Orthorhombic YSc2InN4 from first principles

The starting structure is that of ScN (Fm-3m), with 1/4 of the Sc replaced by Y and 1/4 of the Sc replaced by In in one ordered arrangement.

VASP relaxed the cell in PBE, with PBE PAW potentials (N, Sc_sv, Y_sv, In_d), a 520 eV cutoff, Gaussian smearing of 0.02 eV. That geometry also served for rSCAN (VASP). A copy was also relaxed with the machine-learned potential PET-OMat-S+D3(BJ).

Computing times, on virtual CPUs of a shared server
Method | k-points | One run
PBE (VASP) | 7×5×4 | 2.4 min on 1 CPU
rSCAN (VASP) | 7×5×4 | 4.1 min on 2 CPUs
PET-OMat-S+D3(BJ) | n/a | under 1 s on 1 CPU
One run is the wall time to compute the 8-atom cell from scratch, at fixed geometry with those k-points, plus any analysis of its bands, orbitals and charges, which differs between methods.

The crystal is orthorhombic (Pmm2). Its primitive cell in extended XYZ format, in Å:
8
Lattice="3.3045 0 0 0 4.6775 0 0 0 6.5963" pbc="T T T"
N 0 2.339 0.069
N 1.652 0 5.042
N 0 2.339 3.183
N 1.652 0 1.566
Sc 0 0 0.035
Sc 1.652 2.339 1.596
Y 0 0 3.317
In 1.652 2.339 4.981

Y has 6 N at 2.34 to 2.41 Å; Sc has 6 N at 2.25 to 2.34 Å; In has 6 N at 2.34 to 2.44 Å.

At 0 K, PET-OMat-S+D3(BJ) finds no imaginary vibration in a supercell of 32 atoms.

Property | Method and value
Band gap (eV) | PBE gives 0.75, rSCAN gives 1.16
Formation energy (eV/atom) | PBE gives −1.263, PET-OMat-S+D3(BJ) gives −1.473
Volume per atom (Å³) | PBE gives 12.74, PET-OMat-S+D3(BJ) gives 12.41
Bulk modulus (GPa) | PET-OMat-S+D3(BJ) gives 183
Harmonic-mean electron mass (m_e) | PBE gives 0.272
Harmonic-mean hole mass (m_e) | PBE gives 0.37

In PBE the gap is direct; the valence edge is mainly N p; the conduction edge is mainly Sc d and Y d.